Relaxed structures: DyFe3B2

Shear strain was applied to DyFe3B2 between [11-20] and [0001]. The strain is the decrease of the right angle between them, in hundredths of a radian. Only the atoms relaxed in the strained cells.

DyFe3B2 (P6/mmm), spin-polarized, relaxed in r2SCAN (doubtful):
{"group": "P6/mmm", "cell": {"a": 5.031, "c": 3.11}, "sites": [["B", "2c", "1/3", "2/3", 0], ["Dy", "1a", 0, 0, 0], ["Fe", "3g", 0, 0.5, 0.5]]}

DyFe3B2 (P6/mmm), +2.25% shear strain between [11-20] and [0001], spin-polarized, relaxed in PBEsol:
{"group": "C2/m", "cell": {"a": 5.029, "b": 8.709, "c": 2.897, "beta": 91.29}, "sites": [["B", "4g", 0, 0.3334, 0], ["Dy", "2a", 0, 0, 0], ["Fe", "2d", 0, 0.5, 0.5], ["Fe", "4f", 0.25, 0.25, 0.5]]}

DyFe3B2 (P6/mmm), +4.5% shear strain between [11-20] and [0001], spin-polarized, relaxed in PBEsol:
{"group": "C2/m", "cell": {"a": 5.03, "b": 8.709, "c": 2.897, "beta": 92.58}, "sites": [["B", "4g", 0, 0.3338, 0], ["Dy", "2a", 0, 0, 0], ["Fe", "2d", 0, 0.5, 0.5], ["Fe", "4f", 0.25, 0.25, 0.5]]}

DyFe3B2 (P6/mmm), +6.75% shear strain between [11-20] and [0001], spin-polarized, relaxed in PBEsol:
{"group": "C2/m", "cell": {"a": 5.031, "b": 8.709, "c": 2.898, "beta": 93.87}, "sites": [["B", "4g", 0, 0.3343, 0], ["Dy", "2a", 0, 0, 0], ["Fe", "2d", 0, 0.5, 0.5], ["Fe", "4f", 0.25, 0.25, 0.5]]}
